Relaxed structures: YSc6InN8

Biaxial strain was applied to YSc6InN8 in the (001) plane. Positive strain is tensile. Indices refer to the conventional cell of the ordered crystal (Pmm2). The atoms and the rest of the lattice relaxed, so that the only stress is the imposed one.

YSc6InN8 (Pmm2), -0.75% biaxial strain in the (001) plane, relaxed in PBE (VASP):
{"group": "Pmm2", "cell": {"a": 3.225, "b": 4.573, "c": 13.028}, "sites": [["In", "1d", 0.5, 0.5, 0.8769], ["N", "1b", 0, 0.5, 0.0074], ["N", "1b", 0, 0.5, 0.2486], ["N", "1b", 0, 0.5, 0.4985], ["N", "1b", 0, 0.5, 0.7454], ["N", "1c", 0.5, 0, 0.1226], ["N", "1c", 0.5, 0, 0.3656], ["N", "1c", 0.5, 0, 0.6339], ["N", "1c", 0.5, 0, 0.8776], ["Sc", "1a", 0, 0, 0.0019], ["Sc", "1a", 0, 0, 0.2463], ["Sc", "1a", 0, 0, 0.753], ["Sc", "1d", 0.5, 0.5, 0.1246], ["Sc", "1d", 0.5, 0.5, 0.3694], ["Sc", "1d", 0.5, 0.5, 0.629], ["Y", "1a", 0, 0, 0.4993]]}

YSc6InN8 (Pmm2), +0.75% biaxial strain in the (001) plane, relaxed in PBE (VASP):
{"group": "Pmm2", "cell": {"a": 3.273, "b": 4.642, "c": 12.932}, "sites": [["In", "1d", 0.5, 0.5, 0.8768], ["N", "1b", 0, 0.5, 0.0071], ["N", "1b", 0, 0.5, 0.2487], ["N", "1b", 0, 0.5, 0.4987], ["N", "1b", 0, 0.5, 0.7455], ["N", "1c", 0.5, 0, 0.1225], ["N", "1c", 0.5, 0, 0.3657], ["N", "1c", 0.5, 0, 0.6338], ["N", "1c", 0.5, 0, 0.8775], ["Sc", "1a", 0, 0, 0.0017], ["Sc", "1a", 0, 0, 0.2463], ["Sc", "1a", 0, 0, 0.7531], ["Sc", "1d", 0.5, 0.5, 0.1244], ["Sc", "1d", 0.5, 0.5, 0.3697], ["Sc", "1d", 0.5, 0.5, 0.6289], ["Y", "1a", 0, 0, 0.4994]]}

YSc6InN8 (Pmm2), +1.5% biaxial strain in the (001) plane, relaxed in PBE (VASP):
{"group": "Pmm2", "cell": {"a": 3.298, "b": 4.677, "c": 12.888}, "sites": [["In", "1d", 0.5, 0.5, 0.8767], ["N", "1b", 0, 0.5, 0.007], ["N", "1b", 0, 0.5, 0.2488], ["N", "1b", 0, 0.5, 0.4988], ["N", "1b", 0, 0.5, 0.7455], ["N", "1c", 0.5, 0, 0.1224], ["N", "1c", 0.5, 0, 0.3658], ["N", "1c", 0.5, 0, 0.6338], ["N", "1c", 0.5, 0, 0.8775], ["Sc", "1a", 0, 0, 0.0016], ["Sc", "1a", 0, 0, 0.2464], ["Sc", "1a", 0, 0, 0.7532], ["Sc", "1d", 0.5, 0.5, 0.1242], ["Sc", "1d", 0.5, 0.5, 0.3698], ["Sc", "1d", 0.5, 0.5, 0.6289], ["Y", "1a", 0, 0, 0.4995]]}

YSc6InN8 (Pmm2), +1.5% biaxial strain in the (001) plane, other dimensions held, relaxed in PBE (VASP):
{"group": "Pmm2", "cell": {"a": 3.298, "b": 4.677, "c": 12.979}, "sites": [["In", "1d", 0.5, 0.5, 0.8768], ["N", "1b", 0, 0.5, 0.0072], ["N", "1b", 0, 0.5, 0.2487], ["N", "1b", 0, 0.5, 0.4987], ["N", "1b", 0, 0.5, 0.7454], ["N", "1c", 0.5, 0, 0.1225], ["N", "1c", 0.5, 0, 0.3658], ["N", "1c", 0.5, 0, 0.6338], ["N", "1c", 0.5, 0, 0.8775], ["Sc", "1a", 0, 0, 0.0018], ["Sc", "1a", 0, 0, 0.2464], ["Sc", "1a", 0, 0, 0.7531], ["Sc", "1d", 0.5, 0.5, 0.1243], ["Sc", "1d", 0.5, 0.5, 0.3697], ["Sc", "1d", 0.5, 0.5, 0.629], ["Y", "1a", 0, 0, 0.4995]]}
